Relaxed structures: Hf3TiSe8

In Hf3TiSe8, one Se atom in 16 (site 3 of 4) was replaced by As or Br. All runs used one cell of 24 atoms, in which the atoms and the lattice relaxed.

Hf3TiSe8 (P2/m), relaxed in PBE+D3(BJ) (GPAW):
{"group": "P2/m", "cell": {"a": 6.361, "b": 3.671, "c": 11.996, "beta": 90.06}, "sites": [["Hf", "1a", 0, 0, 0], ["Hf", "1c", 0, 0, 0.5], ["Hf", "1e", 0.5, 0.5, 0], ["Se", "2m", 0.3336, 0, 0.1338], ["Se", "2m", 0.3434, 0, 0.6268], ["Se", "2n", 0.1666, 0.5, 0.8657], ["Se", "2n", 0.176, 0.5, 0.3695], ["Ti", "1h", 0.5, 0.5, 0.5]]}

As substituting for Se (site 3 of 4) in Hf3TiSe8 (P2/m), 1 in 16, relaxed in PBE+D3(BJ) (GPAW):
24
Lattice="-6.3398 -3.6682 -0.0068 6.3398 -3.6682 0.0068 0.0127 3.6682 11.9081" pbc="T T T"
Se -1.05 -5.502 1.582
Se -4.214 -3.663 1.6
Se 2.126 -3.674 1.607
Se -1.056 -1.834 1.608
Se -2.181 -3.693 4.445
Se -5.192 -1.834 4.391
Se 1.087 -1.834 4.397
Se -2.181 0.025 4.445
Hf -0.001 -3.641 5.96
Ti -3.249 -1.834 5.981
Ti 3.248 -1.834 5.969
Hf -0.001 -0.027 5.96
Se 2.162 -3.703 7.506
Se -1.083 -1.834 7.53
Se 5.203 -1.834 7.54
Se 2.162 0.035 7.506
Se 1.088 -1.834 10.29
Se -2.098 0.009 10.292
Se 4.242 -0.009 10.299
As 1.082 1.834 10.254
Hf 0.033 0.022 11.883
Hf -3.15 1.834 11.898
Hf 3.167 1.834 11.888
Hf 0.033 3.646 11.883

Br substituting for Se (site 3 of 4) in Hf3TiSe8 (P2/m), 1 in 16, relaxed in PBE+D3(BJ) (GPAW):
24
Lattice="-6.3364 -3.6597 0.0011 6.3364 -3.6597 -0.0011 -0.002 3.6597 12.1365" pbc="T T T"
Hf -0.03 -7.267 0.049
Hf -0.03 -3.712 0.049
Hf -3.167 -1.83 0.002
Hf -3.108 -5.49 0.051
Se -4.231 -3.673 1.613
Se 2.105 -3.646 1.612
Se -1.041 -1.83 1.617
Se -1.054 -5.49 1.69
Se -2.171 -3.642 4.521
Se -5.259 -1.83 4.472
Se 1.144 -1.83 4.482
Se -2.171 -0.017 4.521
Ti -3.085 -1.83 6.027
Hf -0.001 -3.687 6.056
Ti 3.081 -1.83 6.07
Hf -0.001 0.027 6.056
Se 2.172 -3.64 7.583
Se -1.149 -1.83 7.628
Se 5.25 -1.83 7.633
Se 2.172 -0.02 7.583
Se 1.04 -1.83 10.525
Se -2.108 -0.013 10.53
Se 4.228 0.013 10.529
Br 1.056 1.83 10.467
